Relaxed structures: Ti

In pure Ti, one Ti atom in 36 (14-fold site) was replaced by Ag, Sn or Pb. All runs used one cell of 36 atoms, in which the atoms and the lattice relaxed.

Ag substituting for Ti (14-fold site) in Ti (P6/mmm), 1 in 36, relaxed in r2SCAN:
{"group": "P6/mmm", "cell": {"a": 9.138, "c": 8.438}, "sites": [["Ag", "1a", 0, 0, 0], ["Ti", "2d", "1/3", "2/3", 0.5], ["Ti", "2e", 0, 0, 0.3398], ["Ti", "3f", 0, 0.5, 0], ["Ti", "4h", "1/3", "2/3", 0.1666], ["Ti", "6i", 0, 0.5, 0.3328], ["Ti", "6m", 0.1661, 0.3323, 0.5], ["Ti", "12o", 0.1676, 0.3353, 0.1659]]}

Ag substituting for Ti (14-fold site) in Ti (P6/mmm), 1 in 36, relaxed in PBEsol:
{"group": "P6/mmm", "cell": {"a": 9.035, "c": 8.36}, "sites": [["Ag", "1a", 0, 0, 0], ["Ti", "2d", "1/3", "2/3", 0.5], ["Ti", "2e", 0, 0, 0.3393], ["Ti", "3f", 0, 0.5, 0], ["Ti", "4h", "1/3", "2/3", 0.1665], ["Ti", "6i", 0, 0.5, 0.3327], ["Ti", "6m", 0.1662, 0.3324, 0.5], ["Ti", "12o", 0.1675, 0.3351, 0.1662]]}

Sn substituting for Ti (14-fold site) in Ti (P6/mmm), 1 in 36, relaxed in r2SCAN:
{"group": "P6/mmm", "cell": {"a": 9.159, "c": 8.456}, "sites": [["Sn", "1a", 0, 0, 0], ["Ti", "2d", "1/3", "2/3", 0.5], ["Ti", "2e", 0, 0, 0.3376], ["Ti", "3f", 0, 0.5, 0], ["Ti", "4h", "1/3", "2/3", 0.1674], ["Ti", "6i", 0, 0.5, 0.3326], ["Ti", "6m", 0.167, 0.334, 0.5], ["Ti", "12o", 0.1681, 0.3361, 0.168]]}

Sn substituting for Ti (14-fold site) in Ti (P6/mmm), 1 in 36, relaxed in PBEsol:
{"group": "P6/mmm", "cell": {"a": 9.058, "c": 8.377}, "sites": [["Sn", "1a", 0, 0, 0], ["Ti", "2d", "1/3", "2/3", 0.5], ["Ti", "2e", 0, 0, 0.3377], ["Ti", "3f", 0, 0.5, 0], ["Ti", "4h", "1/3", "2/3", 0.1672], ["Ti", "6i", 0, 0.5, 0.3326], ["Ti", "6m", 0.1669, 0.3338, 0.5], ["Ti", "12o", 0.168, 0.3359, 0.1684]]}

Pb substituting for Ti (14-fold site) in Ti (P6/mmm), 1 in 36, relaxed in r2SCAN:
{"group": "P6/mmm", "cell": {"a": 9.175, "c": 8.464}, "sites": [["Pb", "1a", 0, 0, 0], ["Ti", "2d", "1/3", "2/3", 0.5], ["Ti", "2e", 0, 0, 0.3398], ["Ti", "3f", 0, 0.5, 0], ["Ti", "4h", "1/3", "2/3", 0.1677], ["Ti", "6i", 0, 0.5, 0.3326], ["Ti", "6m", 0.1671, 0.3342, 0.5], ["Ti", "12o", 0.169, 0.3379, 0.169]]}

Pb substituting for Ti (14-fold site) in Ti (P6/mmm), 1 in 36, relaxed in PBEsol:
{"group": "P6/mmm", "cell": {"a": 9.074, "c": 8.385}, "sites": [["Pb", "1a", 0, 0, 0], ["Ti", "2d", "1/3", "2/3", 0.5], ["Ti", "2e", 0, 0, 0.3399], ["Ti", "3f", 0, 0.5, 0], ["Ti", "4h", "1/3", "2/3", 0.1675], ["Ti", "6i", 0, 0.5, 0.3326], ["Ti", "6m", 0.167, 0.3341, 0.5], ["Ti", "12o", 0.1689, 0.3377, 0.1694]]}
